LaPd2Sb (Fm-3m)

LaPd2Sb was modelled from YPd2Sb (Fm-3m) by replacing Y by La.

How was it computed?
The geometry is from r2SCAN (our DFT code, 500 eV cutoff) under symmetry constraints. Single-point runs followed with G0W0@PBEsol (VASP) and RPA@r2SCAN (VASP). Values from PBEsol (our DFT code) follow a separate relaxation.

Computing times, on virtual CPUs of a shared AMD EPYC server
Method | k-points | One run
r2SCAN (our DFT code) | 9×9×9 | 23 s on 1 CPU
r2SCAN (VASP) | 9×9×9 | not given
PBEsol (our DFT code) | 9×9×9 | 17 s on 1 CPU
rSCAN (GPAW) | 9×9×9 | not given
mBEEF (VASP) | 9×9×9 | not given
HSE06 (our DFT code) | 7×7×7 | 50 s on 2 CPUs
G0W0@PBEsol (VASP) | 8×8×8 | not given
RPA@r2SCAN (VASP) | n/a | not given
One run is the wall time to compute the 4-atom cell from scratch, at fixed geometry with those k-points, plus any analysis of its bands, orbitals and charges, which differs between methods. G0W0@PBEsol (VASP) takes its exchange and screening from every second k-point along each axis. The RPA's time for a cell covers about twenty starts of its program, on the primitive cell and several k-meshes, which count as one run.

A machine-learned potential finds that this structure, once disturbed, distorts and gains at least 102 meV per atom. r2SCAN: This metal's shear constants change too much with the k-mesh or smearing to give. The RPA's numerical error is about 5 meV per atom in a crystal with a clear gap and 15 in one without, or at times three times that, so it doesn't resolve smaller differences. The Fermi velocity is from interpolated bands, which at times puts it 10 to 20% too low. The density of states is a broadened average over interpolated bands, and can be 20% or more from the value at the Fermi level itself.

Where are the atoms?
The crystal is cubic (Fm-3m). Its primitive cell in extended XYZ format, in Å:
4
Lattice="0 3.4961 3.4961 3.4961 0 3.4961 3.4961 3.4961 0" pbc="T T T"
La 0 0 0
Pd 1.748 1.748 1.748
Pd 5.244 5.244 5.244
Sb 3.496 3.496 3.496

What does the calculation predict?
Formation energy (eV/atom): r2SCAN gives −0.855, PBEsol gives −0.793, RPA@r2SCAN gives −0.865
Volume per atom (Å³): r2SCAN gives 21.37, PBEsol gives 20.61
Density of states at E_F (states/eV per atom): r2SCAN gives 0.32, G0W0@PBEsol gives 0.31, PBEsol gives 0.37
Highest phonon at Γ (cm⁻¹): PBEsol gives 139
Mean Fermi velocity (10⁵ m/s): r2SCAN gives 5.3, G0W0@PBEsol gives 6.2, PBEsol gives 5.3

It has no band gap in r2SCAN. It has none in HSE06 either.

What is known of its stability?
At 0 K, local-orbital PBEsol in the program SIESTA finds no imaginary vibration at the zone centre, though the machine-learned potential MACE-MPA-0 finds it unstable against strain.